Relaxed structures: K2NaAlAs2

Films of K2NaAlAs2 with (010) faces were cut to different thicknesses. Each has the bulk's composition, and bare surfaces. The in-plane lattice was held at the bulk's, and all atoms relaxed.

The (010) surface of K2NaAlAs2 (Ibam), 7.6 Å film, relaxed in PBE:
12
Lattice="6.5223 0 0 0 6.8076 0 0 0 18.2837" pbc="T T F"
K 3.261 1.721 6.521
K 0 5.086 6.521
As 0 2.028 7.717
As 3.261 4.779 7.717
Na 1.631 0 9.142
Na 4.892 0 9.142
Al 1.631 3.404 9.142
Al 4.892 3.404 9.142
As 3.261 2.028 10.567
As 0 4.779 10.567
K 0 1.721 11.763
K 3.261 5.086 11.763

The (010) surface of K2NaAlAs2 (Ibam), 15.1 Å film, relaxed in PBE:
24
Lattice="6.5223 0 0 0 6.8076 0 0 0 25.8381" pbc="T T F"
K 3.261 1.725 6.516
K 0 5.083 6.516
As 0 2.032 7.719
As 3.261 4.776 7.719
Na 1.631 0 9.138
Na 4.892 0 9.138
Al 1.631 3.404 9.148
Al 4.892 3.404 9.148
As 3.261 2.034 10.565
As 0 4.773 10.565
K 0 1.646 11.781
K 3.261 5.161 11.781
K 3.261 1.757 14.057
K 0 5.05 14.057
As 0 1.37 15.273
As 3.261 5.438 15.273
Al 1.631 0 16.69
Al 4.892 0 16.69
Na 1.631 3.404 16.7
Na 4.892 3.404 16.7
As 3.261 1.372 18.12
As 0 5.436 18.12
K 0 1.679 19.323
K 3.261 5.129 19.323

The (010) surface of K2NaAlAs2 (Ibam), 22.7 Å film, relaxed in PBE:
36
Lattice="6.5223 0 0 0 6.8076 0 0 0 33.3925" pbc="T T F"
K 3.261 1.725 6.513
K 0 5.083 6.513
As 0 2.033 7.715
As 3.261 4.775 7.715
Na 1.631 0 9.135
Na 4.892 0 9.135
Al 1.631 3.404 9.146
Al 4.892 3.404 9.146
As 3.261 2.034 10.563
As 0 4.773 10.563
K 0 1.647 11.779
K 3.261 5.161 11.779
K 3.261 1.755 14.053
K 0 5.052 14.053
As 0 1.365 15.274
As 3.261 5.442 15.274
Al 1.631 0 16.696
Al 4.892 0 16.696
Na 1.631 3.404 16.696
Na 4.892 3.404 16.696
As 3.261 1.365 18.119
As 0 5.442 18.119
K 0 1.755 19.34
K 3.261 5.052 19.34
K 3.261 1.647 21.613
K 0 5.161 21.613
As 0 2.034 22.83
As 3.261 4.773 22.83
Al 1.631 3.404 24.247
Al 4.892 3.404 24.247
Na 1.631 0 24.257
Na 4.892 0 24.257
As 3.261 2.033 25.677
As 0 4.775 25.677
K 0 1.725 26.879
K 3.261 5.083 26.879
